Crystal record: Cu6GaSb (Pmm2)

Cu6GaSb was modelled from Cu6GaAs (Pmm2; itself made from Cu3Sn by substitution) by replacing As by Sb.

PBE: plane-wave DFT (VASP), gave the structure
PET-MAD-S 1.6: machine-learned potential, relaxed for itself

Computing times, on virtual CPUs of a shared server
Method | k-points | One run
PBE (VASP) | 9×7×8 | 3.1 min on 2 CPUs
PET-MAD-S 1.6 | n/a | under 1 s on 1 CPU
One run is the wall time to compute the 8-atom cell from scratch, at fixed geometry with those k-points, plus any analysis of its bands, orbitals and charges, which differs between methods.

The density of states is a broadened average over interpolated bands, and can be 20% or more from the value at the Fermi level itself.

The crystal is orthorhombic (Pmm2). Its primitive cell in fractional coordinates:
a, b, c = 4.261, 5.56, 4.68 Å; α, β, γ = 90°, 90°, 90°
Cu 0.5 0 0.3018
Cu 0 0.7331 0.1667
Cu 0.5 0.732 0.8455
Cu 0 0.2669 0.1667
Cu 0.5 0.268 0.8455
Cu 0 0.5 0.6663
Ga 0.5 0.5 0.3365
Sb 0 0 0.6711

Property | PBE | PET-MAD-S 1.6
Formation energy (eV/atom) | −0.007 | 0.004
Volume per atom (Å³) | 13.86 | 13.29
Bulk modulus (GPa) | n/a | 112
Density of states at E_F (states/eV per atom) | 0.28 | n/a

It has no band gap in PBE.

At 0 K, PET-MAD-S 1.6 finds no imaginary vibration in a supercell of 64 atoms.